Relaxed structures: TiPtGe

In TiPtGe, one Ti atom in 8 was replaced by Fe or Ru. All runs used one cell of 24 atoms, in which the atoms and the lattice relaxed.

TiPtGe (F-43m), relaxed in HSE12 (our DFT code):
{"group": "F-43m", "cell": {"a": 5.92}, "sites": [["Ge", "4b", 0, 0, 0.5], ["Pt", "4d", 0.25, 0.25, 0.75], ["Ti", "4a", 0, 0, 0]]}

Fe substituting for Ti in TiPtGe (F-43m), 1 in 8, spin-polarized, relaxed in r2SCAN (our DFT code):
{"group": "F-43m", "cell": {"a": 11.887}, "sites": [["Fe", "4a", 0, 0, 0], ["Ge", "4c", 0.25, 0.25, 0.25], ["Ge", "4d", 0.25, 0.25, 0.75], ["Ge", "24f", 0, 0, 0.2494], ["Pt", "16e", 0.125, 0.125, 0.625], ["Pt", "16e", 0.1254, 0.1254, 0.1254], ["Ti", "4b", 0, 0, 0.5], ["Ti", "24g", 0.0007, 0.25, 0.75]]}

Fe substituting for Ti in TiPtGe (F-43m), 1 in 8, spin-polarized, relaxed in PBEsol (our DFT code):
{"group": "F-43m", "cell": {"a": 11.826}, "sites": [["Fe", "4a", 0, 0, 0], ["Ge", "4c", 0.25, 0.25, 0.25], ["Ge", "4d", 0.25, 0.25, 0.75], ["Ge", "24f", 0, 0, 0.2491], ["Pt", "16e", 0.125, 0.125, 0.625], ["Pt", "16e", 0.1252, 0.1252, 0.1252], ["Ti", "4b", 0, 0, 0.5], ["Ti", "24g", 0.0006, 0.25, 0.75]]}

Fe substituting for Ti in TiPtGe (F-43m), 1 in 8, spin-polarized, relaxed in vdW-DF2 (VASP):
{"group": "F-43m", "cell": {"a": 12.285}, "sites": [["Fe", "4a", 0, 0, 0], ["Ge", "4c", 0.25, 0.25, 0.25], ["Ge", "4d", 0.25, 0.25, 0.75], ["Ge", "24f", 0, 0, 0.2495], ["Pt", "16e", 0.125, 0.125, 0.625], ["Pt", "16e", 0.1256, 0.1256, 0.1256], ["Ti", "4b", 0, 0, 0.5], ["Ti", "24g", 0.0009, 0.25, 0.75]]}

Fe substituting for Ti in TiPtGe (F-43m), 1 in 8, spin-polarized, relaxed in r2SCAN+rVV10 (our DFT code):
{"group": "F-43m", "cell": {"a": 11.853}, "sites": [["Fe", "4a", 0, 0, 0], ["Ge", "4c", 0.25, 0.25, 0.25], ["Ge", "4d", 0.25, 0.25, 0.75], ["Ge", "24f", 0, 0, 0.2494], ["Pt", "16e", 0.125, 0.125, 0.625], ["Pt", "16e", 0.1253, 0.1253, 0.1253], ["Ti", "4b", 0, 0, 0.5], ["Ti", "24g", 0.0007, 0.25, 0.75]]}

Ru substituting for Ti in TiPtGe (F-43m), 1 in 8, spin-polarized, relaxed in r2SCAN (our DFT code):
{"group": "F-43m", "cell": {"a": 11.912}, "sites": [["Ge", "4c", 0.25, 0.25, 0.25], ["Ge", "4d", 0.25, 0.25, 0.75], ["Ge", "24f", 0, 0, 0.2501], ["Pt", "16e", 0.125, 0.125, 0.625], ["Pt", "16e", 0.1272, 0.1272, 0.1272], ["Ru", "4a", 0, 0, 0], ["Ti", "4b", 0, 0, 0.5], ["Ti", "24g", 0.0008, 0.25, 0.75]]}

Ru substituting for Ti in TiPtGe (F-43m), 1 in 8, spin-polarized, relaxed in vdW-DF2 (VASP) (doubtful):
{"group": "F-43m", "cell": {"a": 12.298}, "sites": [["Ge", "4c", 0.25, 0.25, 0.25], ["Ge", "4d", 0.25, 0.25, 0.75], ["Ge", "24f", 0, 0, 0.2518], ["Pt", "16e", 0.1254, 0.1254, 0.1254], ["Pt", "16e", 0.1254, 0.1254, 0.6254], ["Ru", "4a", 0, 0, 0], ["Ti", "4b", 0, 0, 0.5], ["Ti", "24g", 0.0017, 0.25, 0.75]]}

Ru substituting for Ti in TiPtGe (F-43m), 1 in 8, spin-polarized, relaxed in r2SCAN+rVV10 (our DFT code):
{"group": "F-43m", "cell": {"a": 11.877}, "sites": [["Ge", "4c", 0.25, 0.25, 0.25], ["Ge", "4d", 0.25, 0.25, 0.75], ["Ge", "24f", 0, 0, 0.25], ["Pt", "16e", 0.125, 0.125, 0.625], ["Pt", "16e", 0.1272, 0.1272, 0.1272], ["Ru", "4a", 0, 0, 0], ["Ti", "4b", 0, 0, 0.5], ["Ti", "24g", 0.0008, 0.25, 0.75]]}
